Relaxed structures: Ru

The outermost plane of Ru on both faces of a (0001) film of Ru was replaced by Fe, Co or Ir. The film has 4 atoms in its cell. They relaxed, at the in-plane lattice that an earlier step gave it.

A (0001) film of Ru, about 8 Å thick, relaxed in PBEsol (Quantum ESPRESSO):
4
Lattice="2.6907 0 0 -1.3453 2.3302 0 0 0 19.3808" pbc="T T F"
Ru 1.345 0.777 6.581
Ru 0 1.553 8.624
Ru 1.345 0.777 10.757
Ru 0 1.553 12.8

A (0001) film of Ru, about 8 Å thick, with Fe for the outermost Ru, spin-polarized, relaxed in PBEsol (Quantum ESPRESSO):
4
Lattice="2.6907 0 0 -1.3453 2.3302 0 0 0 19.2251" pbc="T T F"
Fe 1.345 0.777 6.562
Ru 0 1.553 8.567
Ru 1.345 0.777 10.658
Fe 0 1.553 12.663

A (0001) film of Ru, about 8 Å thick, with Co for the outermost Ru, spin-polarized, relaxed in PBEsol (Quantum ESPRESSO):
4
Lattice="2.6907 0 0 -1.3453 2.3302 0 0 0 19.2251" pbc="T T F"
Co 1.345 0.777 6.617
Ru 0 1.553 8.576
Ru 1.345 0.777 10.65
Co 0 1.553 12.608

A (0001) film of Ru, about 8 Å thick, with Ir for the outermost Ru, relaxed in PBEsol (Quantum ESPRESSO):
4
Lattice="2.6907 0 0 -1.3453 2.3302 0 0 0 19.2251" pbc="T T F"
Ir 1.345 0.777 6.447
Ru 0 1.553 8.576
Ru 1.345 0.777 10.649
Ir 0 1.553 12.779
